Relaxed structures: NbIr

A uniaxial stress strained NbIr along [100]. Positive strain is tensile. The atoms and the rest of the lattice relaxed, so that the only stress is the imposed one.

NbIr (P4/mmm), -0.5% uniaxial strain along [100], relaxed in r2SCAN (our DFT code):
{"group": "Pmmm", "cell": {"a": 2.847, "b": 2.864, "c": 3.877}, "sites": [["Ir", "1h", 0.5, 0.5, 0.5], ["Nb", "1a", 0, 0, 0]]}

NbIr (P4/mmm), -0.5% uniaxial strain along [100], relaxed in PBEsol (VASP):
{"group": "Pmmm", "cell": {"a": 2.827, "b": 2.844, "c": 3.86}, "sites": [["Ir", "1h", 0.5, 0.5, 0.5], ["Nb", "1a", 0, 0, 0]]}

NbIr (P4/mmm), -0.5% uniaxial strain along [100], relaxed in OFR2 (VASP):
{"group": "Pmmm", "cell": {"a": 2.834, "b": 2.851, "c": 3.864}, "sites": [["Ir", "1h", 0.5, 0.5, 0.5], ["Nb", "1a", 0, 0, 0]]}

NbIr (P4/mmm), -0.5% uniaxial strain along [100], relaxed in HSE06 (our DFT code):
{"group": "Pmmm", "cell": {"a": 2.833, "b": 2.85, "c": 3.857}, "sites": [["Ir", "1h", 0.5, 0.5, 0.5], ["Nb", "1a", 0, 0, 0]]}

NbIr (P4/mmm), -0.5% uniaxial strain along [100], relaxed in LDA (SIESTA):
{"group": "Pmmm", "cell": {"a": 2.816, "b": 2.832, "c": 3.838}, "sites": [["Ir", "1h", 0.5, 0.5, 0.5], ["Nb", "1a", 0, 0, 0]]}

NbIr (P4/mmm), -1% uniaxial strain along [100], relaxed in r2SCAN (our DFT code):
{"group": "Pmmm", "cell": {"a": 2.832, "b": 2.867, "c": 3.884}, "sites": [["Ir", "1h", 0.5, 0.5, 0.5], ["Nb", "1a", 0, 0, 0]]}

NbIr (P4/mmm), -1% uniaxial strain along [100], relaxed in PBEsol (VASP):
{"group": "Pmmm", "cell": {"a": 2.813, "b": 2.846, "c": 3.867}, "sites": [["Ir", "1h", 0.5, 0.5, 0.5], ["Nb", "1a", 0, 0, 0]]}

NbIr (P4/mmm), -1% uniaxial strain along [100], relaxed in OFR2 (VASP):
{"group": "Pmmm", "cell": {"a": 2.82, "b": 2.853, "c": 3.87}, "sites": [["Ir", "1h", 0.5, 0.5, 0.5], ["Nb", "1a", 0, 0, 0]]}

NbIr (P4/mmm), -1% uniaxial strain along [100], relaxed in HSE06 (our DFT code):
{"group": "Pmmm", "cell": {"a": 2.819, "b": 2.852, "c": 3.863}, "sites": [["Ir", "1h", 0.5, 0.5, 0.5], ["Nb", "1a", 0, 0, 0]]}

NbIr (P4/mmm), -1% uniaxial strain along [100], relaxed in LDA (SIESTA):
{"group": "Pmmm", "cell": {"a": 2.802, "b": 2.834, "c": 3.845}, "sites": [["Ir", "1h", 0.5, 0.5, 0.5], ["Nb", "1a", 0, 0, 0]]}

NbIr (P4/mmm), -1.5% uniaxial strain along [100], relaxed in r2SCAN (our DFT code):
{"group": "Pmmm", "cell": {"a": 2.818, "b": 2.87, "c": 3.89}, "sites": [["Ir", "1h", 0.5, 0.5, 0.5], ["Nb", "1a", 0, 0, 0]]}

NbIr (P4/mmm), -1.5% uniaxial strain along [100], relaxed in PBEsol (VASP):
{"group": "Pmmm", "cell": {"a": 2.799, "b": 2.848, "c": 3.875}, "sites": [["Ir", "1h", 0.5, 0.5, 0.5], ["Nb", "1a", 0, 0, 0]]}

NbIr (P4/mmm), -1.5% uniaxial strain along [100], relaxed in LDA (Quantum ESPRESSO):
{"group": "Pmmm", "cell": {"a": 2.781, "b": 2.829, "c": 3.859}, "sites": [["Ir", "1h", 0.5, 0.5, 0.5], ["Nb", "1a", 0, 0, 0]]}

NbIr (P4/mmm), -1.5% uniaxial strain along [100], relaxed in OFR2 (VASP):
{"group": "Pmmm", "cell": {"a": 2.806, "b": 2.856, "c": 3.877}, "sites": [["Ir", "1h", 0.5, 0.5, 0.5], ["Nb", "1a", 0, 0, 0]]}

NbIr (P4/mmm), -1.5% uniaxial strain along [100], relaxed in HSE06 (our DFT code):
{"group": "Pmmm", "cell": {"a": 2.805, "b": 2.855, "c": 3.869}, "sites": [["Ir", "1h", 0.5, 0.5, 0.5], ["Nb", "1a", 0, 0, 0]]}

NbIr (P4/mmm), -1.5% uniaxial strain along [100], other dimensions held, relaxed in r2SCAN (our DFT code):
{"group": "Pmmm", "cell": {"a": 2.818, "b": 2.861, "c": 3.872}, "sites": [["Ir", "1h", 0.5, 0.5, 0.5], ["Nb", "1a", 0, 0, 0]]}

NbIr (P4/mmm), -1.5% uniaxial strain along [100], other dimensions held, relaxed in PBEsol (VASP):
{"group": "Pmmm", "cell": {"a": 2.799, "b": 2.841, "c": 3.853}, "sites": [["Ir", "1h", 0.5, 0.5, 0.5], ["Nb", "1a", 0, 0, 0]]}

NbIr (P4/mmm), -1.5% uniaxial strain along [100], other dimensions held, relaxed in OFR2 (VASP):
{"group": "Pmmm", "cell": {"a": 2.806, "b": 2.848, "c": 3.857}, "sites": [["Ir", "1h", 0.5, 0.5, 0.5], ["Nb", "1a", 0, 0, 0]]}

NbIr (P4/mmm), -1.5% uniaxial strain along [100], other dimensions held, relaxed in HSE06 (our DFT code):
{"group": "Pmmm", "cell": {"a": 2.805, "b": 2.848, "c": 3.853}, "sites": [["Ir", "1h", 0.5, 0.5, 0.5], ["Nb", "1a", 0, 0, 0]]}

NbIr (P4/mmm), -1.5% uniaxial strain along [100], other dimensions held, relaxed in LDA (SIESTA):
{"group": "Pmmm", "cell": {"a": 2.788, "b": 2.83, "c": 3.83}, "sites": [["Ir", "1h", 0.5, 0.5, 0.5], ["Nb", "1a", 0, 0, 0]]}
